Relaxed structures: TiV3Co4Si4

A uniaxial stress strained TiV3Co4Si4 along [100]. Positive strain is tensile. Indices refer to the conventional cell of the ordered crystal (Pm). The atoms and the rest of the lattice relaxed, so that the only stress is the imposed one.

TiV3Co4Si4 (Pm), -1.6% uniaxial strain along [100], relaxed in PBEsol (VASP):
{"group": "Pm", "cell": {"a": 5.834, "b": 3.583, "c": 6.788, "beta": 90.36}, "sites": [["Co", "1a", 0.1455, 0, 0.4392], ["Co", "1a", 0.6431, 0, 0.0599], ["Co", "1b", 0.3514, 0.5, 0.9409], ["Co", "1b", 0.8556, 0.5, 0.5614], ["Si", "1a", 0.268, 0, 0.1268], ["Si", "1a", 0.7669, 0, 0.3774], ["Si", "1b", 0.2401, 0.5, 0.6171], ["Si", "1b", 0.7265, 0.5, 0.8802], ["Ti", "1a", 0.0241, 0, 0.8152], ["V", "1a", 0.5257, 0, 0.6793], ["V", "1b", 0.4778, 0.5, 0.3176], ["V", "1b", 0.9751, 0.5, 0.1851]]}

TiV3Co4Si4 (Pm), -0.8% uniaxial strain along [100], relaxed in PBEsol (VASP):
{"group": "Pm", "cell": {"a": 5.882, "b": 3.57, "c": 6.781, "beta": 90.36}, "sites": [["Co", "1a", 0.1446, 0, 0.4388], ["Co", "1a", 0.6422, 0, 0.0603], ["Co", "1b", 0.3526, 0.5, 0.9405], ["Co", "1b", 0.8564, 0.5, 0.5617], ["Si", "1a", 0.2686, 0, 0.1267], ["Si", "1a", 0.7675, 0, 0.3774], ["Si", "1b", 0.2396, 0.5, 0.6173], ["Si", "1b", 0.726, 0.5, 0.88], ["Ti", "1a", 0.0236, 0, 0.8159], ["V", "1a", 0.5252, 0, 0.6786], ["V", "1b", 0.4782, 0.5, 0.3184], ["V", "1b", 0.9755, 0.5, 0.1843]]}

TiV3Co4Si4 (Pm), +0.8% uniaxial strain along [100], relaxed in PBEsol (VASP):
{"group": "Pm", "cell": {"a": 5.976, "b": 3.544, "c": 6.767, "beta": 90.37}, "sites": [["Co", "1a", 0.1429, 0, 0.4379], ["Co", "1a", 0.6404, 0, 0.0613], ["Co", "1b", 0.3547, 0.5, 0.9399], ["Co", "1b", 0.8581, 0.5, 0.5622], ["Si", "1a", 0.2696, 0, 0.1267], ["Si", "1a", 0.7685, 0, 0.3772], ["Si", "1b", 0.2387, 0.5, 0.6176], ["Si", "1b", 0.7252, 0.5, 0.8796], ["Ti", "1a", 0.0226, 0, 0.8172], ["V", "1a", 0.5244, 0, 0.6774], ["V", "1b", 0.4789, 0.5, 0.32], ["V", "1b", 0.976, 0.5, 0.183]]}

TiV3Co4Si4 (Pm), +1.6% uniaxial strain along [100], relaxed in PBEsol (VASP):
{"group": "Pm", "cell": {"a": 6.024, "b": 3.532, "c": 6.76, "beta": 90.37}, "sites": [["Co", "1a", 0.142, 0, 0.4376], ["Co", "1a", 0.6395, 0, 0.0617], ["Co", "1b", 0.3558, 0.5, 0.9396], ["Co", "1b", 0.8589, 0.5, 0.5624], ["Si", "1a", 0.27, 0, 0.1266], ["Si", "1a", 0.7689, 0, 0.3771], ["Si", "1b", 0.2383, 0.5, 0.6178], ["Si", "1b", 0.7248, 0.5, 0.8794], ["Ti", "1a", 0.0221, 0, 0.8179], ["V", "1a", 0.5241, 0, 0.6767], ["V", "1b", 0.4792, 0.5, 0.3207], ["V", "1b", 0.9763, 0.5, 0.1824]]}

TiV3Co4Si4 (Pm), +1.6% uniaxial strain along [100], other dimensions held, relaxed in PBEsol (VASP):
{"group": "Pm", "cell": {"a": 6.024, "b": 3.557, "c": 6.773, "beta": 90.37}, "sites": [["Co", "1a", 0.1422, 0, 0.4378], ["Co", "1a", 0.6397, 0, 0.0613], ["Co", "1b", 0.3555, 0.5, 0.94], ["Co", "1b", 0.8588, 0.5, 0.5622], ["Si", "1a", 0.2699, 0, 0.1263], ["Si", "1a", 0.7687, 0, 0.3775], ["Si", "1b", 0.2385, 0.5, 0.6174], ["Si", "1b", 0.7249, 0.5, 0.8799], ["Ti", "1a", 0.0219, 0, 0.817], ["V", "1a", 0.5239, 0, 0.6774], ["V", "1b", 0.4795, 0.5, 0.32], ["V", "1b", 0.9765, 0.5, 0.1832]]}
